Relaxed structures: Ca6Mg2N

Films of Ca6Mg2N with (111) faces were cut to different thicknesses. Each has the bulk's composition, and bare surfaces. Indices refer to the conventional cell of the ordered crystal (Fm-3m). The in-plane lattice was held at the bulk's, and all atoms relaxed.

The (111) surface of Ca6Mg2N (Fm-3m), 5.9 Å film, relaxed in r2SCAN:
9
Lattice="7.3017 0 0 -3.6508 6.3234 0 0 0 15.9454" pbc="T T F"
Mg 0 0 6.605
Ca 3.651 0.104 6.607
Ca 1.916 3.11 6.607
Ca 5.386 3.11 6.607
N 3.651 2.108 7.973
Ca 1.916 1.106 9.338
Ca 5.386 1.106 9.338
Ca 3.651 4.111 9.338
Mg 0 4.216 9.341

The (111) surface of Ca6Mg2N (Fm-3m), 5.9 Å film, relaxed in PBEsol:
9
Lattice="7.2146 0 0 -3.6073 6.248 0 0 0 15.9454" pbc="T T F"
Ca 3.607 0.103 6.61
Ca 1.893 3.073 6.61
Ca 5.322 3.073 6.61
Mg 0 0 6.663
N 3.607 2.083 7.973
Ca 1.893 1.093 9.335
Ca 5.322 1.093 9.335
Ca 3.607 4.063 9.335
Mg 0 4.165 9.282

The (111) surface of Ca6Mg2N (Fm-3m), 11.8 Å film, relaxed in r2SCAN:
18
Lattice="7.3017 0 0 -3.6508 6.3234 0 0 0 21.8363" pbc="T T F"
Mg 0 0 6.574
Ca 3.651 0.104 6.6
Ca 1.916 3.11 6.6
Ca 5.386 3.11 6.6
N 3.651 2.108 7.885
Ca 1.923 1.11 9.361
Ca 5.378 1.11 9.361
Ca 3.651 4.102 9.361
Mg 0 4.216 9.464
Mg 3.651 2.108 12.372
Ca 0 2.221 12.476
Ca -1.727 5.213 12.476
Ca 1.727 5.213 12.476
N 0 4.216 13.951
Ca -1.735 3.214 15.237
Ca 1.735 3.214 15.237
Ca 0 6.219 15.237
Mg 0 0 15.262

The (111) surface of Ca6Mg2N (Fm-3m), 11.8 Å film, relaxed in PBEsol:
18
Lattice="7.2146 0 0 -3.6073 6.248 0 0 0 21.8363" pbc="T T F"
Ca 3.607 0.103 6.642
Ca 1.892 3.073 6.642
Ca 5.322 3.073 6.642
Mg 0 0 6.65
N 3.607 2.083 7.92
Ca 1.896 1.095 9.387
Ca 5.318 1.095 9.387
Ca 3.607 4.059 9.387
Mg 0 4.165 9.47
Mg 3.607 2.083 12.366
Ca 0 2.19 12.449
Ca -1.711 5.153 12.449
Ca 1.711 5.153 12.449
N 0 4.165 13.916
Mg 0 0 15.186
Ca -1.715 3.175 15.195
Ca 1.715 3.175 15.195
Ca 0 6.146 15.195

The (111) surface of Ca6Mg2N (Fm-3m), 17.7 Å film, relaxed in r2SCAN:
27
Lattice="7.3017 0 0 -3.6508 6.3234 0 0 0 27.7271" pbc="T T F"
Mg 0 0 6.55
Ca 3.651 0.107 6.568
Ca 1.918 3.108 6.568
Ca 5.384 3.108 6.568
N 3.651 2.108 7.854
Ca 1.92 1.108 9.332
Ca 5.382 1.108 9.332
Ca 3.651 4.107 9.332
Mg 0 4.216 9.402
Mg 3.651 2.108 12.36
Ca 0 2.232 12.458
Ca -1.718 5.207 12.458
Ca 1.718 5.207 12.458
N 0 4.216 13.864
Ca -1.718 3.224 15.269
Ca 1.718 3.224 15.269
Ca 0 6.199 15.269
Mg 0 0 15.367
Mg 0 4.216 18.325
Ca 1.731 0.999 18.395
Ca 5.571 0.999 18.395
Ca 3.651 4.325 18.395
N 0 0 19.873
Ca 0 2.001 21.159
Mg 3.651 2.108 21.177
Ca -1.918 5.323 21.159
Ca 1.918 5.323 21.159

The (111) surface of Ca6Mg2N (Fm-3m), 17.7 Å film, relaxed in PBEsol:
27
Lattice="7.2146 0 0 -3.6073 6.248 0 0 0 27.7271" pbc="T T F"
Ca 3.607 0.104 6.641
Ca 1.894 3.072 6.641
Ca 5.321 3.072 6.641
Mg 0 0 6.661
N 3.607 2.083 7.919
Ca 1.893 1.093 9.39
Ca 5.322 1.093 9.39
Ca 3.607 4.063 9.39
Mg 0 4.165 9.449
Mg 3.607 2.083 12.377
Ca 0 2.199 12.47
Ca -1.703 5.148 12.47
Ca 1.703 5.148 12.47
N 0 4.165 13.864
Mg 0 0 15.35
Ca -1.703 3.182 15.257
Ca 1.703 3.182 15.257
Ca 0 6.132 15.257
Ca 1.715 0.99 18.337
Ca 5.5 0.99 18.337
Mg 0 4.165 18.279
Ca 3.607 4.268 18.337
N 0 0 19.808
Ca 0 1.979 21.086
Mg 3.607 2.083 21.066
Ca -1.894 5.259 21.086
Ca 1.894 5.259 21.086
